Relaxed structures: Cs2RbSn3I9

In Cs2RbSn3I9, every Sn atom was replaced by Ge or Pb. Each began in the structure of Cs2RbSn3I9, and the atoms and the lattice relaxed within its symmetry.

Cs2RbGe3I9 (P-3m1), held on the lattice of Cs2RbSn3I9, relaxed in PBE:
{"group": "P-3m1", "cell": {"a": 8.877, "c": 10.868}, "sites": [["Cs", "2d", "1/3", "2/3", 0.1692], ["Ge", "1a", 0, 0, 0], ["Ge", "2d", "1/3", "2/3", 0.6667], ["I", "3f", 0, 0.5, 0.5], ["I", "6i", 0.166, 0.332, 0.8318], ["Rb", "1b", 0, 0, 0.5]]}
